Relaxed structures: Ti3AlN

In Ti3AlN, a fraction x of the N atoms was replaced by C. Every composition used one cell of 15 atoms with 3 of these sites, and the atoms and the lattice relaxed.

Ti3AlN (R-3m), relaxed in r2SCAN (VASP):
{"group": "R-3m", "cell": {"a": 5.82, "c": 7.134}, "sites": [["Al", "3a", 0, 0, 0], ["N", "3b", 0, 0, 0.5], ["Ti", "9e", 0, 0.5, 0]]}

Ti3AlN (R-3m), relaxed in PBEsol (Quantum ESPRESSO):
{"group": "R-3m", "cell": {"a": 5.778, "c": 7.076}, "sites": [["Al", "3a", 0, 0, 0], ["N", "3b", 0, 0, 0.5], ["Ti", "9e", 0, 0.5, 0]]}

Ti9Al3CN2 (P-3m1), relaxed in r2SCAN (VASP):
{"group": "P-3m1", "cell": {"a": 5.846, "c": 7.163}, "sites": [["Al", "1a", 0, 0, 0], ["Al", "2d", "1/3", "2/3", 0.6659], ["C", "1b", 0, 0, 0.5], ["N", "2d", "1/3", "2/3", 0.1649], ["Ti", "3e", 0, 0.5, 0], ["Ti", "6i", 0.1675, 0.3349, 0.3318]]}

Ti9Al3CN2 (P-3m1), relaxed in PBEsol (Quantum ESPRESSO):
{"group": "P-3m1", "cell": {"a": 5.802, "c": 7.11}, "sites": [["Al", "1a", 0, 0, 0], ["Al", "2d", "1/3", "2/3", 0.6658], ["C", "1b", 0, 0, 0.5], ["N", "2d", "1/3", "2/3", 0.1648], ["Ti", "3e", 0, 0.5, 0], ["Ti", "6i", 0.1676, 0.3351, 0.3316]]}

Ti9Al3C2N (P-3m1), relaxed in r2SCAN (VASP):
{"group": "P-3m1", "cell": {"a": 5.871, "c": 7.192}, "sites": [["Al", "1a", 0, 0, 0], ["Al", "2d", "1/3", "2/3", 0.6673], ["C", "2d", "1/3", "2/3", 0.1685], ["N", "1b", 0, 0, 0.5], ["Ti", "3e", 0, 0.5, 0], ["Ti", "6i", 0.1659, 0.3317, 0.3345]]}

Ti9Al3C2N (P-3m1), relaxed in PBEsol (Quantum ESPRESSO):
{"group": "P-3m1", "cell": {"a": 5.827, "c": 7.139}, "sites": [["Al", "1a", 0, 0, 0], ["Al", "2d", "1/3", "2/3", 0.6675], ["C", "2d", "1/3", "2/3", 0.1686], ["N", "1b", 0, 0, 0.5], ["Ti", "3e", 0, 0.5, 0], ["Ti", "6i", 0.1658, 0.3316, 0.3348]]}

Ti3AlC (R-3m), relaxed in r2SCAN (VASP):
{"group": "R-3m", "cell": {"a": 5.9, "c": 7.219}, "sites": [["Al", "3a", 0, 0, 0], ["C", "3b", 0, 0, 0.5], ["Ti", "9e", 0, 0.5, 0]]}

Ti3AlC (R-3m), relaxed in PBEsol (Quantum ESPRESSO):
{"group": "R-3m", "cell": {"a": 5.856, "c": 7.166}, "sites": [["Al", "3a", 0, 0, 0], ["C", "3b", 0, 0, 0.5], ["Ti", "9e", 0, 0.5, 0]]}
